Magnetic moments of Ho2NdMn13B2 (C222)

The starting structure is that of Nd3Co13B2 (P6/mmm), with the Nd on one of its sites replaced by Ho, and Co replaced by Mn.

VASP relaxed the atoms and the lattice in PBE, with PBE PAW potentials (B, Mn_pv, Nd_3, Ho_3), a 520 eV cutoff, Gaussian smearing of 0.1 eV and 6×6×3 k-points along the computed cell's own vectors. The spins are collinear and spin–orbit coupling is left out, so no moment has an orbital part. An atom's moment is the part within a sphere round it, so the atoms' moments needn't add up to the cell's. In a test, such moments on V to Ni lay typically 0.2 to 0.4 μB from measured ordered moments. In a test, a search of spin orders like the one below ended with antiparallel spins for three in four known antiferromagnets, and with parallel ones for seven in eight ferromagnets.

Computing times, on virtual CPUs of a shared server
Method | k-points | Work | Runs | Total CPU time
PBE (VASP) | 6×6×3 | 1 cell of 18 atoms, relaxed | 10 | 19 h
A total includes any relaxation, mostly from another method's geometry, and further runs for band edges, spin states, other properties or references, whose cells and meshes can differ.

The 4f electrons of Nd are frozen in the core, as in Nd³⁺, so no computed moment includes theirs. By Hund's rules the free ion has 3.27 μB, from spin and orbit together, and a crystal's field can lower that. The 4f electrons of Ho are frozen in the core, as in Ho³⁺, so no computed moment includes theirs. By Hund's rules the free ion has 10 μB, from spin and orbit together, and a crystal's field can lower that. The PBE formation energy is against the pure elements, each relaxed by the same method, and has no fitted corrections. In a test on known compounds, such values lay typically 0.05 eV per atom from measured enthalpies, and over 0.18 in one case of ten. It doesn't show whether the crystal is stable against other compounds.

The crystal is orthorhombic, C222 (No. 21), with a = 5.115 Å, b = 8.981 Å, c = 10.871 Å. These and the sites are of the conventional cell, and the computed one has 18 atoms.

Element | Site | Position | Spin moment in PBE, without the 4f electrons of Nd and Ho (μB)
B | 4g | 0, 0.3358, 0 | −0.06
Mn | 4k | 1/4, 1/4, 0.1423 | 2.14
Mn | 2c | 0, 1/2, 1/2 | 2.22
Mn | 4k | 1/4, 1/4, 0.4962 | 1.86
Mn | 8l | 0.0099, 0.6711, 0.3231 | −2.10
Mn | 4j | 0, 1/2, 0.1422 | 2.02
Mn | 4k | 1/4, 3/4, 0.1396 | −1.20
Nd | 2a | 0, 0, 0 | −0.04
Ho | 4i | 0, 0, 0.3276 | −0.11

Net spin moment of the 18-atom cell, without the 4f electrons of Nd and Ho: PBE gives 3.33 μB
Formation energy: PBE gives −0.013 eV/atom
Volume: PBE gives 13.87 Å³ per atom

In PBE the state given has antiparallel spins that don't cancel, and no gap or one of under 0.1 eV. Its spins started with sizes of 4 μB on Mn. The crystal was first relaxed from a start with parallel spins, and two other patterns of signs were then tried at that geometry. The lower lay 44 meV per atom of Mn below the first state, so it was relaxed in its turn and is the one given. The first had parallel spins, with a net moment of 13.57 μB for this cell. An order that wasn't tried may lie lower. The relaxation kept the symmetry of the atoms and their starting spins. Any distortions of under 0.02 Å were then averaged out. The crystal started in the space group P6/mmm and ended in C222. That change may belong to this one state at 0 K, and need not be seen in a sample.